Relaxed structures from a DFT study of Ag on Ge's site in Ge (Fd-3m)

They can include metastable forms and reference structures, such as a clean host or a free molecule. Learned potentials proposed many of the starting structures, and made any amorphous part.

A periodic cell (AgGe53, charge -2, net moment 1 μB), relaxed in HSE06:
54
Lattice="8.5147 -8.5147 0 8.5147 0 8.5147 0 -8.5147 8.5147" pbc="T T T"
Ge 4.966 -3.549 2.117
Ge 7.822 -6.399 2.172
Ge 2.12 -0.687 2.172
Ge 9.252 -10.642 3.551
Ge 6.384 -7.778 3.553
Ge 3.548 -4.966 3.561
Ge 7.804 -9.225 4.943
Ge 10.651 -6.378 4.949
Ge 4.955 -6.406 4.968
Ge 2.108 -3.559 4.969
Ge 7.819 -3.539 4.967
Ge 4.976 -0.695 4.966
Ge 9.278 -13.499 6.397
Ge 12.079 -10.663 6.382
Ge 6.388 -10.642 6.384
Ge 3.533 -7.754 6.395
Ge 9.226 -7.803 6.38
Ge 6.365 -4.95 6.382
Ge 7.816 -12.083 7.783
Ge 4.948 -9.215 7.782
Ge 10.652 -9.231 7.791
Ge 2.082 -6.44 7.833
Ge 7.797 -6.378 7.791
Ge 13.504 -6.393 7.783
Ge 4.964 -3.549 7.841
Ge 10.635 -3.523 7.784
Ge 7.845 -0.662 7.819
Ge 14.927 -10.615 9.147
Ge 6.41 -13.503 9.239
Ge 12.036 -13.51 9.15
Ge 9.227 -10.654 9.225
Ge 3.527 -10.618 9.24
Ge 6.375 -7.803 9.225
Ge 12.075 -7.804 9.223
Ge 9.224 -4.954 9.223
Ag 9.217 -16.327 9.26
Ge 10.655 -12.094 10.621
Ge 7.807 -9.222 10.636
Ge 13.519 -9.228 10.618
Ge 4.936 -6.376 10.621
Ge 10.642 -6.386 10.636
Ge 7.8 -3.509 10.618
Ge 14.911 -13.484 12.037
Ge 12.06 -10.633 12.037
Ge 12.07 -16.34 12.072
Ge 9.204 -13.476 12.07
Ge 6.385 -10.645 12.071
Ge 9.225 -7.804 12.081
Ge 13.485 -12.06 13.452
Ge 10.652 -9.231 13.495
Ge 7.799 -6.376 13.495
Ge 14.911 -16.369 14.902
Ge 12.067 -13.475 14.902
Ge 9.173 -10.63 14.904

A periodic cell (AgGe53, charge -3), relaxed in HSE06:
54
Lattice="8.5147 -8.5147 0 8.5147 0 8.5147 0 -8.5147 8.5147" pbc="T T T"
Ge 7.806 -6.374 2.065
Ge 4.967 -3.548 2.134
Ge 2.136 -0.714 2.061
Ge 9.296 -10.626 3.527
Ge 6.407 -7.73 3.524
Ge 3.55 -4.965 3.585
Ge 7.819 -9.209 4.896
Ge 10.633 -6.395 4.901
Ge 4.953 -6.423 4.979
Ge 2.094 -3.559 4.979
Ge 7.83 -3.536 4.98
Ge 4.977 -0.676 4.978
Ge 9.273 -13.497 6.417
Ge 12.079 -10.66 6.389
Ge 6.407 -10.622 6.356
Ge 3.529 -7.758 6.419
Ge 9.224 -7.803 6.369
Ge 6.363 -4.952 6.39
Ge 7.797 -12.073 7.785
Ge 4.953 -9.234 7.785
Ge 10.647 -9.225 7.793
Ge 7.8 -6.382 7.793
Ge 13.498 -6.375 7.787
Ge 10.655 -3.537 7.784
Ge 7.872 -0.65 7.843
Ge 2.059 -6.453 7.854
Ge 4.962 -3.549 7.854
Ge 12.027 -13.516 9.165
Ge 9.222 -10.652 9.226
Ge 14.936 -10.609 9.16
Ge 6.375 -7.81 9.226
Ge 12.075 -7.798 9.225
Ge 9.228 -4.956 9.224
Ag 9.22 -16.322 9.289
Ge 6.369 -13.46 9.264
Ge 3.568 -10.663 9.263
Ge 10.639 -12.097 10.633
Ge 7.804 -9.226 10.648
Ge 13.525 -9.214 10.628
Ge 4.929 -6.392 10.631
Ge 10.646 -6.381 10.647
Ge 7.813 -3.508 10.628
Ge 12.045 -16.387 12.044
Ge 14.909 -13.485 12.034
Ge 12.064 -10.634 12.034
Ge 9.156 -13.489 12.051
Ge 6.383 -10.641 12.096
Ge 9.226 -7.803 12.088
Ge 13.486 -12.061 13.454
Ge 10.656 -9.234 13.499
Ge 7.796 -6.375 13.501
Ge 14.918 -16.365 14.932
Ge 12.051 -13.497 14.872
Ge 9.182 -10.631 14.927

A periodic cell (Ge54), relaxed in DD-RSH-CAM:
{"group": "C2/m", "cell": {"a": 6.952, "b": 4.014, "c": 4.014, "beta": 125.26}, "sites": [["Ge", "4i", 0.1258, 0, 0.3757]]}

A periodic cell (AgGe53, charge +1), relaxed in DD-RSH-CAM:
54
Lattice="8.5147 -8.5147 0 8.5147 0 8.5147 0 -8.5147 8.5147" pbc="T T T"
Ge 7.719 -6.317 2.156
Ge 4.973 -3.547 2.156
Ge 2.211 -0.794 2.156
Ge 9.211 -10.652 3.52
Ge 6.377 -7.821 3.524
Ge 3.544 -4.975 3.543
Ge 7.818 -9.216 4.94
Ge 10.642 -6.395 4.941
Ge 4.97 -6.381 4.966
Ge 2.139 -3.556 4.971
Ge 7.803 -3.54 4.972
Ge 4.975 -0.72 4.969
Ge 9.271 -13.495 6.425
Ge 6.405 -10.634 6.363
Ge 12.057 -10.635 6.378
Ge 3.549 -7.756 6.42
Ge 9.23 -7.806 6.37
Ge 6.401 -4.978 6.377
Ge 7.841 -12.034 7.782
Ge 5.005 -9.196 7.776
Ge 10.643 -9.217 7.794
Ge 7.819 -6.392 7.793
Ge 13.453 -6.405 7.784
Ge 4.968 -3.554 7.768
Ge 10.631 -3.58 7.786
Ge 2.215 -6.319 7.909
Ge 7.693 -0.813 7.896
Ge 6.368 -13.453 9.132
Ge 3.584 -10.664 9.131
Ag 9.216 -16.332 9.169
Ge 12.122 -13.427 9.235
Ge 9.237 -10.628 9.232
Ge 6.407 -7.798 9.231
Ge 12.054 -7.811 9.232
Ge 9.225 -4.982 9.232
Ge 14.834 -10.715 9.255
Ge 10.673 -12.029 10.637
Ge 7.829 -9.206 10.644
Ge 13.453 -9.241 10.646
Ge 5.006 -6.362 10.637
Ge 10.637 -6.4 10.647
Ge 7.794 -3.582 10.646
Ge 12.079 -16.297 12.026
Ge 9.257 -13.478 12.022
Ge 14.922 -13.499 12.108
Ge 6.408 -10.63 12.053
Ge 12.051 -10.628 12.107
Ge 9.232 -7.804 12.094
Ge 13.49 -12.06 13.482
Ge 10.648 -9.196 13.53
Ge 7.835 -6.394 13.531
Ge 14.916 -16.338 14.928
Ge 12.06 -13.491 14.872
Ge 9.221 -10.624 14.933

A periodic cell (AgGe53, net moment 1 μB), relaxed in DD-RSH-CAM:
54
Lattice="8.5147 -8.5147 0 8.5147 0 8.5147 0 -8.5147 8.5147" pbc="T T T"
Ge 4.968 -3.546 2.135
Ge 7.751 -6.36 2.22
Ge 2.167 -0.751 2.219
Ge 9.207 -10.659 3.547
Ge 3.541 -4.971 3.539
Ge 6.361 -7.824 3.553
Ge 7.8 -9.229 4.963
Ge 4.957 -6.385 4.966
Ge 10.65 -6.379 4.965
Ge 2.127 -3.56 4.968
Ge 7.804 -3.535 4.969
Ge 4.976 -0.712 4.967
Ge 9.274 -13.5 6.399
Ge 6.384 -10.649 6.385
Ge 12.065 -10.649 6.375
Ge 3.538 -7.754 6.392
Ge 9.225 -7.804 6.376
Ge 6.382 -4.962 6.375
Ge 7.835 -12.063 7.78
Ge 4.972 -9.196 7.776
Ge 10.645 -9.225 7.789
Ge 7.805 -6.383 7.789
Ge 13.476 -6.403 7.783
Ge 4.964 -3.551 7.801
Ge 10.625 -3.548 7.786
Ge 7.776 -0.723 7.843
Ge 2.13 -6.402 7.858
Ge 6.403 -13.494 9.173
Ge 12.065 -13.481 9.167
Ge 14.886 -10.655 9.182
Ge 3.538 -10.622 9.171
Ge 9.231 -10.641 9.224
Ge 6.389 -7.798 9.223
Ge 12.061 -7.809 9.223
Ge 9.218 -4.966 9.224
Ag 9.213 -16.329 9.26
Ge 10.668 -12.065 10.614
Ge 7.819 -9.211 10.632
Ge 13.483 -9.242 10.621
Ge 4.968 -6.36 10.614
Ge 10.635 -6.393 10.632
Ge 7.788 -3.542 10.62
Ge 12.084 -16.295 12.057
Ge 9.248 -13.469 12.051
Ge 14.91 -13.487 12.061
Ge 6.398 -10.633 12.051
Ge 12.055 -10.636 12.061
Ge 9.227 -7.802 12.079
Ge 13.486 -12.059 13.462
Ge 10.653 -9.212 13.497
Ge 7.816 -6.378 13.498
Ge 14.913 -16.34 14.898
Ge 12.07 -13.471 14.895
Ge 9.207 -10.621 14.905

A periodic cell (AgGe53, charge -1), relaxed in DD-RSH-CAM:
54
Lattice="8.5147 -8.5147 0 8.5147 0 8.5147 0 -8.5147 8.5147" pbc="T T T"
Ge 4.965 -3.549 2.109
Ge 7.822 -6.413 2.256
Ge 2.12 -0.671 2.255
Ge 3.544 -4.968 3.535
Ge 9.214 -10.653 3.559
Ge 6.362 -7.82 3.568
Ge 7.79 -9.24 4.979
Ge 4.953 -6.389 4.962
Ge 10.665 -6.364 4.987
Ge 2.121 -3.561 4.96
Ge 7.805 -3.538 4.96
Ge 4.977 -0.713 4.96
Ge 9.281 -13.503 6.383
Ge 6.374 -10.66 6.405
Ge 12.076 -10.663 6.376
Ge 3.534 -7.753 6.376
Ge 9.226 -7.803 6.381
Ge 6.368 -4.952 6.377
Ge 7.835 -12.086 7.784
Ge 4.95 -9.197 7.781
Ge 10.652 -9.232 7.788
Ge 2.089 -6.444 7.833
Ge 7.798 -6.376 7.789
Ge 13.504 -6.411 7.782
Ge 4.964 -3.55 7.831
Ge 10.616 -3.518 7.788
Ge 7.835 -0.659 7.821
Ge 12.04 -13.508 9.136
Ge 14.922 -10.618 9.134
Ge 6.444 -13.539 9.207
Ge 9.234 -10.652 9.223
Ge 3.495 -10.58 9.208
Ge 6.379 -7.796 9.223
Ge 12.071 -7.811 9.221
Ge 9.217 -4.955 9.223
Ag 9.216 -16.328 9.27
Ge 10.668 -12.089 10.609
Ge 7.814 -9.216 10.626
Ge 13.508 -9.245 10.609
Ge 4.947 -6.359 10.611
Ge 10.636 -6.393 10.627
Ge 7.787 -3.514 10.607
Ge 14.913 -13.48 12.04
Ge 6.389 -10.643 12.044
Ge 12.059 -10.637 12.041
Ge 12.093 -16.296 12.088
Ge 9.244 -13.465 12.079
Ge 9.225 -7.804 12.075
Ge 13.484 -12.06 13.455
Ge 10.65 -9.229 13.49
Ge 7.802 -6.378 13.49
Ge 14.909 -16.37 14.88
Ge 12.082 -13.457 14.924
Ge 9.171 -10.626 14.889

A periodic cell (AgGe53, charge -2, net moment 1 μB), relaxed in DD-RSH-CAM:
54
Lattice="8.5147 -8.5147 0 8.5147 0 8.5147 0 -8.5147 8.5147" pbc="T T T"
Ge 4.966 -3.549 2.116
Ge 7.817 -6.393 2.172
Ge 2.126 -0.693 2.171
Ge 9.252 -10.643 3.55
Ge 6.384 -7.777 3.551
Ge 3.548 -4.966 3.561
Ge 7.804 -9.225 4.942
Ge 10.651 -6.378 4.948
Ge 4.954 -6.407 4.969
Ge 2.107 -3.56 4.97
Ge 7.819 -3.538 4.968
Ge 4.976 -0.695 4.966
Ge 9.279 -13.501 6.399
Ge 12.08 -10.664 6.382
Ge 6.388 -10.642 6.383
Ge 3.531 -7.752 6.397
Ge 9.226 -7.803 6.38
Ge 6.364 -4.949 6.382
Ge 7.817 -12.082 7.782
Ge 4.948 -9.215 7.781
Ge 10.653 -9.232 7.791
Ge 2.075 -6.446 7.837
Ge 7.797 -6.377 7.791
Ge 13.504 -6.393 7.782
Ge 4.964 -3.549 7.844
Ge 10.635 -3.523 7.784
Ge 7.85 -0.657 7.822
Ge 12.032 -13.513 9.146
Ge 14.931 -10.612 9.143
Ge 6.408 -13.501 9.237
Ge 9.228 -10.655 9.225
Ge 3.529 -10.62 9.238
Ge 6.374 -7.803 9.225
Ge 12.076 -7.804 9.223
Ge 9.223 -4.953 9.223
Ag 9.217 -16.327 9.272
Ge 10.656 -12.096 10.619
Ge 7.808 -9.221 10.636
Ge 13.521 -9.229 10.616
Ge 4.934 -6.374 10.62
Ge 10.641 -6.387 10.636
Ge 7.799 -3.507 10.617
Ge 14.912 -13.484 12.035
Ge 12.061 -10.632 12.035
Ge 12.07 -16.339 12.071
Ge 9.205 -13.475 12.07
Ge 6.385 -10.645 12.07
Ge 9.225 -7.804 12.083
Ge 13.485 -12.059 13.451
Ge 10.654 -9.232 13.496
Ge 7.798 -6.375 13.496
Ge 14.913 -16.369 14.903
Ge 12.067 -13.475 14.901
Ge 9.173 -10.628 14.906

A periodic cell (AgGe53, charge -3), relaxed in DD-RSH-CAM:
54
Lattice="8.5147 -8.5147 0 8.5147 0 8.5147 0 -8.5147 8.5147" pbc="T T T"
Ge 7.801 -6.368 2.069
Ge 4.967 -3.547 2.139
Ge 2.141 -0.718 2.066
Ge 9.298 -10.624 3.528
Ge 6.409 -7.729 3.526
Ge 3.546 -4.968 3.588
Ge 7.82 -9.209 4.897
Ge 10.633 -6.394 4.903
Ge 4.956 -6.426 4.977
Ge 2.092 -3.556 4.979
Ge 7.834 -3.539 4.979
Ge 4.975 -0.674 4.977
Ge 9.279 -13.5 6.418
Ge 12.083 -10.664 6.388
Ge 6.405 -10.623 6.357
Ge 3.527 -7.75 6.421
Ge 9.225 -7.803 6.373
Ge 6.359 -4.949 6.388
Ge 7.797 -12.078 7.78
Ge 4.948 -9.233 7.78
Ge 10.651 -9.229 7.793
Ge 7.797 -6.379 7.793
Ge 13.504 -6.375 7.782
Ge 10.655 -3.532 7.78
Ge 7.873 -0.647 7.839
Ge 2.056 -6.456 7.853
Ge 4.963 -3.55 7.858
Ge 12.024 -13.519 9.156
Ge 9.223 -10.658 9.226
Ge 14.938 -10.606 9.152
Ge 6.368 -7.807 9.226
Ge 12.081 -7.8 9.224
Ge 9.228 -4.95 9.224
Ag 9.218 -16.323 9.296
Ge 6.366 -13.457 9.266
Ge 3.57 -10.665 9.264
Ge 10.643 -12.104 10.632
Ge 7.805 -9.223 10.644
Ge 13.533 -9.215 10.627
Ge 4.922 -6.389 10.631
Ge 10.645 -6.385 10.644
Ge 7.811 -3.5 10.628
Ge 12.044 -16.388 12.046
Ge 14.912 -13.488 12.031
Ge 12.06 -10.63 12.03
Ge 9.156 -13.492 12.051
Ge 6.386 -10.64 12.099
Ge 9.226 -7.804 12.095
Ge 13.485 -12.06 13.448
Ge 10.659 -9.235 13.507
Ge 7.794 -6.373 13.507
Ge 14.919 -16.372 14.93
Ge 12.053 -13.496 14.873
Ge 9.175 -10.629 14.927
